Crystal record: Hg2Zn5S6Te (R3m)

The starting structure is that of ZnS (F-43m), with 2/7 of the Zn replaced by Hg and 1/7 of the S replaced by Te in one ordered arrangement.

Quantum ESPRESSO relaxed the cell in PBEsol, with GBRV 1.5 ultrasoft PBEsol pseudopotentials, cutoffs of 45 Ry for the orbitals and 360 Ry for the density, and Gaussian smearing of 0.02 eV. That geometry also served for the hybrid HSE06 (VASP). A copy was also relaxed with the machine-learned potential SevenNet-l3i5.

Computing times, on virtual CPUs of a shared server
Method | k-points | One run
PBEsol (Quantum ESPRESSO) | 7×7×7 | 3.9 min on 16 CPUs
r2SCAN+D3(BJ) (VASP) | 7×7×7 | not given
HSE06 (VASP) | 4×4×4 | not given
SevenNet-l3i5 | n/a | 1 s on 1 CPU
One run is the wall time to compute the 14-atom cell from scratch, at fixed geometry with those k-points, plus any analysis of its bands, orbitals and charges, which differs between methods.

Spin-orbit coupling is left out of the properties listed below, though the crystal holds Hg and Te. The formation energy's elemental references include the S8 molecule.

Trigonal, R3m (No. 160, hexagonal axes), with a = 3.948 Å, c = 68.619 Å
S 3a (0, 0, 0.0319), 3a (0, 0, 0.7503), 3a (0, 0, 0.4691), 3a (0, 0, 0.1797), 3a (0, 0, 0.8902), 3a (0, 0, 0.3216)
Zn 3a (0, 0, 0.9984), 3a (0, 0, 0.1457), 3a (0, 0, 0.8563), 3a (0, 0, 0.5669), 3a (0, 0, 0.2883)
Te 3a (0, 0, 0.6051)
Hg 3a (0, 0, 0.7140), 3a (0, 0, 0.4324)

Property | Method and value
Band gap (eV) | PBEsol gives 0.00, HSE06 gives 0.35
Formation energy (eV/atom) | PBEsol gives −0.527, SevenNet-l3i5 gives −0.525
Volume per atom (Å³) | PBEsol gives 22.06, SevenNet-l3i5 gives 23.40
Bulk modulus (GPa) | SevenNet-l3i5 gives 58

It has no band gap in PBEsol. The force field Stillinger-Weber disagrees on the bulk modulus, giving 96 GPa.

At 0 K, local-orbital LDA in the program SIESTA finds no imaginary vibration at the zone centre.